Relaxed structures: Cu3V2O8

In Cu3V2O8, one V atom in 4 was replaced by Ta or W. All runs used one cell of 26 atoms, in which the atoms and the lattice relaxed.

Ta substituting for V in Cu3V2O8 (P21/c), 1 in 4, spin-polarized, not the ground state, relaxed in r2SCAN:
26
Lattice="-6.2568 -0.0038 -0.0472 2.2952 0.0319 -6.0809 -0.0057 -8.0243 0.0376" pbc="T T T"
Cu -3.968 -0.006 -6.046
O -3.903 -6.113 -5.794
O 0.6 -4.04 -5.677
Cu 0.404 -5.94 -5.442
O 0.498 -7.912 -5.207
V -2.72 -4.927 -5.2
O -1.34 -5.763 -4.655
O -1.444 -1.789 -4.445
O -3.349 -3.914 -3.92
V -0.086 -0.905 -3.947
Cu -3.2 -1.969 -3.721
O -3.377 -0.079 -3.593
O 1.118 -2.065 -3.359
Cu 1.101 -3.935 -3.093
O -5.114 -5.81 -2.863
O -0.436 -7.92 -2.606
Cu -0.738 -6.003 -2.398
O -0.64 -4.028 -2.193
Ta -3.912 -7.096 -2.143
O -2.418 -6.204 -1.56
O -2.659 -2.225 -1.412
V -1.28 -3.075 -0.878
O -4.509 -0.163 -0.773
Cu -4.4 -2.111 -0.625
O -4.577 -4.006 -0.423
O -0.078 -1.927 -0.262

Ta substituting for V in Cu3V2O8 (P21/c), 1 in 4, spin-polarized, not the ground state, relaxed in PBEsol:
26
Lattice="-6.2122 0.0081 -0.0492 2.2771 0.0443 -6.1148 0.0095 -8.0227 0.0599" pbc="T T T"
Cu -3.943 0.015 -6.08
O -3.864 -6.103 -5.805
O 0.61 -4.046 -5.725
Cu 0.405 -5.93 -5.481
O 0.504 -7.896 -5.237
V -2.697 -4.903 -5.205
O -1.311 -5.737 -4.665
O -1.443 -1.745 -4.443
V -0.063 -0.879 -3.975
O -3.318 -3.883 -3.92
Cu -3.178 -1.949 -3.727
O -3.384 -0.071 -3.604
O 1.111 -2.071 -3.399
Cu 1.102 -3.923 -3.1
O -5.058 -5.766 -2.856
O -0.343 -7.881 -2.593
Cu -0.722 -5.991 -2.412
O -0.633 -4.025 -2.216
Ta -3.908 -7.094 -2.123
O -2.39 -6.221 -1.562
O -2.652 -2.23 -1.413
V -1.264 -3.079 -0.887
O -4.471 -0.164 -0.747
Cu -4.367 -2.108 -0.612
O -4.547 -3.984 -0.393
O -0.076 -1.919 -0.264

W substituting for V in Cu3V2O8 (P21/c), 1 in 4, spin-polarized, not the ground state, relaxed in r2SCAN:
26
Lattice="-6.2928 -0.0196 -0.0399 2.316 0.0289 -6.0907 -0.0257 -8.0076 0.0271" pbc="T T T"
Cu 2.263 -0.004 -6.078
O -3.928 -6.141 -5.759
O 0.612 -4.031 -5.71
Cu 0.425 -5.922 -5.413
O 0.493 -7.901 -5.214
V -2.737 -4.954 -5.193
O -1.341 -5.765 -4.622
O -1.483 -1.771 -4.503
V -0.115 -0.912 -3.965
O -3.387 -3.946 -3.921
Cu -3.218 -2.005 -3.71
O -3.372 -0.06 -3.502
O 1.118 -2.04 -3.387
Cu 1.108 -3.917 -3.086
O -5.079 -5.847 -2.773
O -0.508 -7.904 -2.643
Cu -0.789 -5.975 -2.504
O -0.642 -4.025 -2.217
W -3.918 -7.076 -2.124
O -2.489 -6.218 -1.533
O -2.677 -2.231 -1.435
V -1.284 -3.066 -0.903
O -4.532 -0.116 -0.828
Cu -4.414 -2.146 -0.61
O -4.61 -4.049 -0.416
O -0.065 -1.917 -0.313

W substituting for V in Cu3V2O8 (P21/c), 1 in 4, spin-polarized, not the ground state, relaxed in PBEsol:
26
Lattice="-6.2535 -0.0149 -0.0376 2.304 0.0329 -6.1352 -0.0197 -7.9931 0.0349" pbc="T T T"
Cu 2.256 -0.003 -6.114
O -3.886 -6.137 -5.758
O 0.631 -4.039 -5.781
Cu 0.433 -5.908 -5.461
O 0.496 -7.878 -5.268
V -2.716 -4.932 -5.201
O -1.3 -5.731 -4.636
O -1.49 -1.745 -4.537
V -0.103 -0.9 -4.013
O -3.36 -3.924 -3.925
Cu -3.193 -1.991 -3.71
O -3.369 -0.067 -3.505
O 1.105 -2.051 -3.441
Cu 1.108 -3.907 -3.098
O -0.462 -7.864 -2.682
O -5.033 -5.805 -2.749
Cu -0.796 -5.956 -2.566
O -0.639 -4.018 -2.258
W -3.9 -7.066 -2.11
O -2.446 -6.228 -1.531
O -2.682 -2.243 -1.448
V -1.271 -3.068 -0.929
O -4.507 -0.122 -0.808
Cu -4.387 -2.139 -0.59
O -4.596 -4.024 -0.382
O -0.075 -1.901 -0.341
